Relaxed structures: NaLaSn2O6

In NaLaSn2O6, every La atom was replaced by Sc, Y or Bi. Each began in the structure of NaLaSn2O6, and the atoms and the lattice relaxed within its symmetry.

NaLaSn2O6 (P4/mmm), unstable to distortion according to a learned potential, relaxed in r2SCAN+rVV10 (VASP):
{"group": "P4/mmm", "cell": {"a": 4.012, "c": 8.138}, "sites": [["La", "1b", 0, 0, 0.5], ["Na", "1a", 0, 0, 0], ["O", "1c", 0.5, 0.5, 0], ["O", "1d", 0.5, 0.5, 0.5], ["O", "4i", 0, 0.5, 0.2787], ["Sn", "2h", 0.5, 0.5, 0.2442]]}

NaScSn2O6 (P4/mmm), unstable to distortion according to a learned potential, relaxed in PBEsol (VASP):
{"group": "P4/mmm", "cell": {"a": 3.956, "c": 8.058}, "sites": [["Na", "1a", 0, 0, 0], ["O", "1c", 0.5, 0.5, 0], ["O", "1d", 0.5, 0.5, 0.5], ["O", "4i", 0, 0.5, 0.2977], ["Sc", "1b", 0, 0, 0.5], ["Sn", "2h", 0.5, 0.5, 0.2506]]}

NaScSn2O6 (P4/mmm), unstable to distortion according to a learned potential, relaxed in r2SCAN+rVV10 (VASP):
{"group": "P4/mmm", "cell": {"a": 3.947, "c": 8.012}, "sites": [["Na", "1a", 0, 0, 0], ["O", "1c", 0.5, 0.5, 0], ["O", "1d", 0.5, 0.5, 0.5], ["O", "4i", 0, 0.5, 0.294], ["Sc", "1b", 0, 0, 0.5], ["Sn", "2h", 0.5, 0.5, 0.2503]]}

NaYSn2O6 (P4/mmm), unstable to distortion according to a learned potential, relaxed in r2SCAN (VASP):
{"group": "P4/mmm", "cell": {"a": 3.985, "c": 8.086}, "sites": [["Na", "1a", 0, 0, 0], ["O", "1c", 0.5, 0.5, 0], ["O", "1d", 0.5, 0.5, 0.5], ["O", "4i", 0, 0.5, 0.2882], ["Sn", "2h", 0.5, 0.5, 0.2477], ["Y", "1b", 0, 0, 0.5]]}

NaYSn2O6 (P4/mmm), unstable to distortion according to a learned potential, relaxed in PBEsol (VASP):
{"group": "P4/mmm", "cell": {"a": 3.982, "c": 8.108}, "sites": [["Na", "1a", 0, 0, 0], ["O", "1c", 0.5, 0.5, 0], ["O", "1d", 0.5, 0.5, 0.5], ["O", "4i", 0, 0.5, 0.2917], ["Sn", "2h", 0.5, 0.5, 0.2481], ["Y", "1b", 0, 0, 0.5]]}

NaYSn2O6 (P4/mmm), unstable to distortion according to a learned potential, relaxed in r2SCAN+rVV10 (VASP):
{"group": "P4/mmm", "cell": {"a": 3.973, "c": 8.066}, "sites": [["Na", "1a", 0, 0, 0], ["O", "1c", 0.5, 0.5, 0], ["O", "1d", 0.5, 0.5, 0.5], ["O", "4i", 0, 0.5, 0.2881], ["Sn", "2h", 0.5, 0.5, 0.2477], ["Y", "1b", 0, 0, 0.5]]}

NaBiSn2O6 (P4/mmm), unstable to distortion according to a learned potential, relaxed in r2SCAN (VASP):
{"group": "P4/mmm", "cell": {"a": 4.025, "c": 8.096}, "sites": [["Bi", "1b", 0, 0, 0.5], ["Na", "1a", 0, 0, 0], ["O", "1c", 0.5, 0.5, 0], ["O", "1d", 0.5, 0.5, 0.5], ["O", "4i", 0, 0.5, 0.2794], ["Sn", "2h", 0.5, 0.5, 0.2463]]}

NaBiSn2O6 (P4/mmm), unstable to distortion according to a learned potential, relaxed in r2SCAN+rVV10 (VASP):
{"group": "P4/mmm", "cell": {"a": 4.009, "c": 8.069}, "sites": [["Bi", "1b", 0, 0, 0.5], ["Na", "1a", 0, 0, 0], ["O", "1c", 0.5, 0.5, 0], ["O", "1d", 0.5, 0.5, 0.5], ["O", "4i", 0, 0.5, 0.2799], ["Sn", "2h", 0.5, 0.5, 0.2465]]}

NaYSn2O6 (P4/mmm), held on the lattice of NaLaSn2O6, relaxed in r2SCAN (VASP):
{"group": "P4/mmm", "cell": {"a": 4.025, "c": 8.162}, "sites": [["Na", "1a", 0, 0, 0], ["O", "1c", 0.5, 0.5, 0], ["O", "1d", 0.5, 0.5, 0.5], ["O", "4i", 0, 0.5, 0.289], ["Sn", "2h", 0.5, 0.5, 0.2485], ["Y", "1b", 0, 0, 0.5]]}

NaYSn2O6 (P4/mmm), held on the lattice of NaLaSn2O6, relaxed in PBEsol (VASP):
{"group": "P4/mmm", "cell": {"a": 4.02, "c": 8.173}, "sites": [["Na", "1a", 0, 0, 0], ["O", "1c", 0.5, 0.5, 0], ["O", "1d", 0.5, 0.5, 0.5], ["O", "4i", 0, 0.5, 0.2926], ["Sn", "2h", 0.5, 0.5, 0.2489], ["Y", "1b", 0, 0, 0.5]]}

NaYSn2O6 (P4/mmm), held on the lattice of NaLaSn2O6, relaxed in r2SCAN+rVV10 (VASP):
{"group": "P4/mmm", "cell": {"a": 4.012, "c": 8.137}, "sites": [["Na", "1a", 0, 0, 0], ["O", "1c", 0.5, 0.5, 0], ["O", "1d", 0.5, 0.5, 0.5], ["O", "4i", 0, 0.5, 0.2889], ["Sn", "2h", 0.5, 0.5, 0.2485], ["Y", "1b", 0, 0, 0.5]]}
